Relaxed structures from a DFT study of Co on Mg's site in MgO (Fm-3m)

They can include metastable forms, forms that only their symmetry keeps from distorting, and reference structures, such as a clean host or a free molecule. Many lattices were held, and may come from another functional.

A supercell with the defect (1 Co, 31 Mg and 32 O atoms, charge +1), relaxed in r2SCAN:
64
Lattice="0 8.3859 0 -8.3859 0 0 0 0 8.3859" pbc="T T T"
O -6.396 0.001 0
Mg -4.194 0.001 0
O -1.991 0.001 0
Co -0.001 0.001 0
O -0.001 1.991 0
Mg -6.289 2.098 0
O -4.194 2.074 0
Mg -2.098 2.098 0
O -6.313 4.194 0
Mg -4.194 4.194 0
O -2.074 4.194 0
Mg -0.001 4.193 0
Mg -6.289 6.289 0
O -4.194 6.313 0
Mg -2.098 6.289 0
O -0.001 6.396 0
O -0.001 0.001 1.991
Mg -6.289 0.001 2.098
O -4.194 0.001 2.073
Mg -2.098 0.001 2.098
O -6.296 2.091 2.09
Mg -4.194 2.1 2.099
O -2.091 2.091 2.09
Mg -0.001 2.098 2.098
Mg -6.287 4.194 2.099
O -4.194 4.194 2.089
Mg -2.1 4.194 2.099
O -0.001 4.194 2.073
O -6.296 6.296 2.09
Mg -4.194 6.287 2.099
O -2.091 6.296 2.09
Mg -0.001 6.289 2.098
O -6.313 0.001 4.193
Mg -4.194 0.001 4.193
O -2.074 0.001 4.193
Mg -0.001 0.001 4.193
Mg -6.287 2.1 4.193
O -4.194 2.089 4.193
Mg -2.1 2.1 4.193
O -0.001 2.074 4.193
O -6.298 4.194 4.193
Mg -4.194 4.194 4.193
O -2.089 4.194 4.193
Mg -0.001 4.194 4.193
Mg -6.287 6.287 4.193
O -4.194 6.298 4.193
Mg -2.1 6.287 4.193
O -0.001 6.313 4.193
Mg -6.289 0.001 6.288
O -4.194 0.001 6.313
Mg -2.098 0.001 6.288
O -6.296 2.091 6.296
Mg -4.194 2.1 6.287
O -2.091 2.091 6.296
Mg -0.001 2.098 6.288
Mg -6.287 4.194 6.287
O -4.194 4.194 6.297
Mg -2.1 4.194 6.287
O -0.001 4.194 6.313
O -6.296 6.296 6.296
Mg -4.194 6.287 6.287
O -2.091 6.296 6.296
Mg -0.001 6.289 6.288
O -0.001 0.001 6.395

A supercell with the defect (1 Co, 107 Mg and 108 O atoms, charge +1), relaxed in r2SCAN:
216
Lattice="0 12.5789 0 -12.5789 0 0 0 0 12.5789" pbc="T T T"
O -10.591 0 0
Mg -8.356 0 0
O -6.29 0 0
Mg -4.223 0 0
O -1.988 0 0
Co 0 0 0
O 0 1.988 0
Mg -10.481 2.098 0
O -8.399 2.081 0
Mg -6.29 2.1 0
O -4.18 2.081 0
Mg -2.098 2.098 0
O -10.498 4.18 0
Mg -8.387 4.192 0
O -6.29 4.188 0
Mg -4.192 4.193 0
O -2.081 4.18 0
Mg 0 4.223 0
Mg -10.479 6.29 0
O -8.392 6.29 0
Mg -6.29 6.29 0
O -4.188 6.29 0
Mg -2.1 6.29 0
O 0 6.29 0
O -10.498 8.399 0
Mg -8.387 8.387 0
O -6.29 8.392 0
Mg -4.192 8.387 0
O -2.081 8.399 0
Mg 0 8.356 0
Mg -10.481 10.481 0
O -8.399 10.498 0
Mg -6.29 10.48 0
O -4.18 10.498 0
Mg -2.098 10.481 0
O 0 10.591 0
O 0 0 1.988
Mg -10.481 0 2.098
O -8.399 0 2.081
Mg -6.29 0 2.1
O -4.18 0 2.081
Mg -2.098 0 2.098
O -10.49 2.089 2.089
Mg -8.387 2.098 2.098
O -6.29 2.093 2.092
Mg -4.192 2.098 2.098
O -2.089 2.089 2.089
Mg 0 2.098 2.098
Mg -10.481 4.192 2.098
O -8.39 4.19 2.092
Mg -6.29 4.193 2.097
O -4.19 4.19 2.092
Mg -2.098 4.192 2.098
O 0 4.18 2.081
O -10.487 6.29 2.092
Mg -8.386 6.29 2.097
O -6.29 6.29 2.094
Mg -4.193 6.29 2.097
O -2.093 6.29 2.093
Mg 0 6.29 2.1
Mg -10.481 8.387 2.098
O -8.39 8.39 2.092
Mg -6.29 8.386 2.097
O -4.19 8.39 2.092
Mg -2.098 8.387 2.098
O 0 8.399 2.081
O -10.49 10.49 2.089
Mg -8.387 10.481 2.098
O -6.29 10.487 2.093
Mg -4.192 10.481 2.098
O -2.089 10.49 2.089
Mg 0 10.481 2.098
O -10.499 0 4.18
Mg -8.387 0 4.192
O -6.29 0 4.187
Mg -4.192 0 4.192
O -2.081 0 4.18
Mg 0 0 4.223
Mg -10.481 2.098 4.192
O -8.39 2.092 4.189
Mg -6.29 2.097 4.193
O -4.19 2.092 4.189
Mg -2.098 2.098 4.192
O 0 2.081 4.18
O -10.487 4.189 4.189
Mg -8.386 4.193 4.193
O -6.29 4.191 4.191
Mg -4.193 4.193 4.193
O -2.092 4.19 4.189
Mg 0 4.192 4.192
Mg -10.482 6.29 4.193
O -8.388 6.29 4.191
Mg -6.29 6.29 4.193
O -4.191 6.29 4.191
Mg -2.097 6.29 4.193
O 0 6.29 4.187
O -10.487 8.39 4.189
Mg -8.386 8.386 4.193
O -6.29 8.388 4.191
Mg -4.193 8.386 4.193
O -2.092 8.39 4.189
Mg 0 8.387 4.192
Mg -10.481 10.481 4.192
O -8.39 10.487 4.189
Mg -6.29 10.482 4.193
O -4.19 10.487 4.189
Mg -2.098 10.481 4.192
O 0 10.498 4.18
Mg -10.48 0 6.289
O -8.392 0 6.289
Mg -6.29 0 6.289
O -4.188 0 6.289
Mg -2.1 0 6.289
O 0 0 6.289
O -10.487 2.093 6.289
Mg -8.386 2.097 6.289
O -6.29 2.094 6.289
Mg -4.193 2.097 6.289
O -2.093 2.093 6.289
Mg 0 2.1 6.29
Mg -10.482 4.193 6.289
O -8.388 4.191 6.289
Mg -6.29 4.193 6.289
O -4.191 4.191 6.289
Mg -2.097 4.193 6.289
O 0 4.188 6.289
O -10.485 6.29 6.289
Mg -8.386 6.29 6.289
O -6.29 6.29 6.289
Mg -4.193 6.29 6.289
O -2.094 6.29 6.289
Mg 0 6.29 6.289
Mg -10.482 8.386 6.289
O -8.388 8.388 6.289
Mg -6.29 8.386 6.289
O -4.191 8.388 6.289
Mg -2.097 8.386 6.289
O 0 8.392 6.289
O -10.487 10.487 6.289
Mg -8.386 10.482 6.289
O -6.29 10.485 6.289
Mg -4.193 10.482 6.289
O -2.093 10.487 6.289
Mg 0 10.479 6.289
O -10.498 0 8.399
Mg -8.387 0 8.387
O -6.29 0 8.391
Mg -4.192 0 8.387
O -2.081 0 8.399
Mg 0 0 8.356
Mg -10.481 2.098 8.387
O -8.39 2.092 8.389
Mg -6.29 2.097 8.386
O -4.19 2.092 8.389
Mg -2.098 2.098 8.387
O 0 2.081 8.399
O -10.487 4.19 8.389
Mg -8.386 4.193 8.386
O -6.29 4.191 8.388
Mg -4.193 4.194 8.386
O -2.092 4.19 8.389
Mg 0 4.192 8.387
Mg -10.482 6.29 8.386
O -8.388 6.29 8.388
Mg -6.29 6.29 8.386
O -4.191 6.29 8.388
Mg -2.097 6.29 8.386
O 0 6.29 8.391
O -10.487 8.39 8.389
Mg -8.386 8.386 8.386
O -6.29 8.388 8.388
Mg -4.193 8.386 8.386
O -2.092 8.39 8.389
Mg 0 8.387 8.387
Mg -10.481 10.481 8.387
O -8.39 10.487 8.389
Mg -6.29 10.482 8.386
O -4.19 10.487 8.389
Mg -2.098 10.481 8.387
O 0 10.498 8.399
Mg -10.481 0 10.481
O -8.399 0 10.498
Mg -6.29 0 10.479
O -4.18 0 10.498
Mg -2.098 0 10.481
O -10.49 2.089 10.49
Mg -8.387 2.098 10.481
O -6.29 2.093 10.486
Mg -4.192 2.098 10.481
O -2.089 2.089 10.49
Mg 0 2.098 10.481
Mg -10.481 4.192 10.481
O -8.39 4.19 10.487
Mg -6.29 4.193 10.482
O -4.19 4.19 10.487
Mg -2.098 4.192 10.481
O 0 4.18 10.498
O -10.487 6.29 10.486
Mg -8.386 6.29 10.482
O -6.29 6.29 10.485
Mg -4.193 6.29 10.482
O -2.093 6.29 10.486
Mg 0 6.29 10.479
Mg -10.481 8.387 10.481
O -8.39 8.39 10.487
Mg -6.29 8.386 10.482
O -4.19 8.39 10.487
Mg -2.098 8.387 10.481
O 0 8.399 10.498
O -10.49 10.49 10.49
Mg -8.387 10.481 10.481
O -6.29 10.487 10.486
Mg -4.192 10.481 10.481
O -2.089 10.49 10.49
Mg 0 10.481 10.481
O 0 0 10.591

A supercell with the defect (1 Co, 31 Mg and 32 O atoms, charge +1), relaxed in HSE06 with r2SCAN's correction to the forces for the k-mesh:
64
Lattice="0 8.3936 0 -8.3936 0 0 0 0 8.3936" pbc="T T T"
O -6.416 0.001 0
Mg -4.197 0.001 0
O -1.979 0.001 0
Co -0.001 0.001 0
O -0.001 1.979 0
Mg -6.295 2.099 0
O -4.197 2.074 0
Mg -2.099 2.099 0
O -6.321 4.198 0
Mg -4.198 4.198 0
O -2.074 4.198 0
Mg -0.001 4.197 0
Mg -6.296 6.296 0
O -4.197 6.321 0
Mg -2.099 6.295 0
O -0.001 6.416 0
O -0.001 0.001 1.978
Mg -6.296 0.001 2.099
O -4.197 0.001 2.074
Mg -2.099 0.001 2.099
O -6.302 2.093 2.093
Mg -4.198 2.102 2.101
O -2.093 2.093 2.093
Mg -0.001 2.099 2.099
Mg -6.293 4.197 2.101
O -4.198 4.198 2.09
Mg -2.102 4.197 2.101
O -0.001 4.198 2.074
O -6.302 6.302 2.093
Mg -4.198 6.293 2.101
O -2.093 6.302 2.093
Mg -0.001 6.295 2.099
O -6.321 0.001 4.197
Mg -4.198 0.001 4.197
O -2.074 0.001 4.197
Mg -0.001 0.001 4.197
Mg -6.293 2.102 4.197
O -4.198 2.091 4.197
Mg -2.102 2.102 4.197
O -0.001 2.074 4.197
O -6.304 4.198 4.197
Mg -4.198 4.197 4.197
O -2.091 4.198 4.197
Mg -0.001 4.197 4.197
Mg -6.293 6.293 4.197
O -4.198 6.304 4.197
Mg -2.102 6.293 4.197
O -0.001 6.321 4.197
Mg -6.295 0.001 6.295
O -4.197 0.001 6.32
Mg -2.099 0.001 6.295
O -6.302 2.093 6.301
Mg -4.197 2.102 6.292
O -2.093 2.093 6.301
Mg -0.001 2.099 6.295
Mg -6.293 4.197 6.292
O -4.198 4.198 6.304
Mg -2.102 4.197 6.292
O -0.001 4.197 6.32
O -6.302 6.302 6.301
Mg -4.197 6.293 6.292
O -2.093 6.302 6.301
Mg -0.001 6.296 6.295
O -0.001 0.001 6.416

A supercell with the defect (1 Co, 31 Mg and 32 O atoms, charge +1), relaxed in PBEsol with r2SCAN's correction to the forces for the k-mesh:
64
Lattice="0 8.4158 0 -8.4158 0 0 0 0 8.4158" pbc="T T T"
O -6.43 0 0
Mg -4.208 0.001 0
O -1.988 0.001 0
Co -0.001 0.001 0
O -0.001 1.988 0
Mg -6.315 2.103 0
O -4.209 2.079 0
Mg -2.103 2.103 0
O -6.338 4.209 0
Mg -4.209 4.209 0
O -2.079 4.209 0
Mg -0.001 4.208 0
Mg -6.315 6.315 0
O -4.209 6.338 0
Mg -2.103 6.315 0
O 0 6.43 0
O 0 0.001 1.987
Mg -6.315 0.001 2.102
O -4.209 0.001 2.079
Mg -2.103 0.001 2.102
O -6.318 2.099 2.098
Mg -4.209 2.107 2.107
O -2.099 2.099 2.098
Mg -0.001 2.103 2.102
Mg -6.31 4.209 2.107
O -4.209 4.209 2.096
Mg -2.107 4.209 2.107
O -0.001 4.209 2.079
O -6.319 6.318 2.098
Mg -4.209 6.31 2.107
O -2.099 6.319 2.098
Mg -0.001 6.315 2.102
O -6.338 0.001 4.208
Mg -4.209 0.001 4.208
O -2.079 0.001 4.208
Mg -0.001 0.001 4.208
Mg -6.31 2.107 4.208
O -4.209 2.096 4.208
Mg -2.107 2.107 4.208
O -0.001 2.079 4.208
O -6.321 4.209 4.208
Mg -4.209 4.209 4.208
O -2.096 4.209 4.208
Mg -0.001 4.209 4.208
Mg -6.31 6.31 4.208
O -4.209 6.321 4.208
Mg -2.107 6.31 4.208
O -0.001 6.338 4.208
Mg -6.315 0.001 6.314
O -4.209 0.001 6.337
Mg -2.103 0.001 6.314
O -6.319 2.099 6.318
Mg -4.209 2.107 6.309
O -2.099 2.099 6.318
Mg -0.001 2.103 6.314
Mg -6.31 4.209 6.309
O -4.209 4.209 6.32
Mg -2.107 4.209 6.309
O -0.001 4.209 6.337
O -6.318 6.319 6.318
Mg -4.209 6.31 6.309
O -2.099 6.318 6.318
Mg -0.001 6.315 6.314
O -0.001 0 6.429
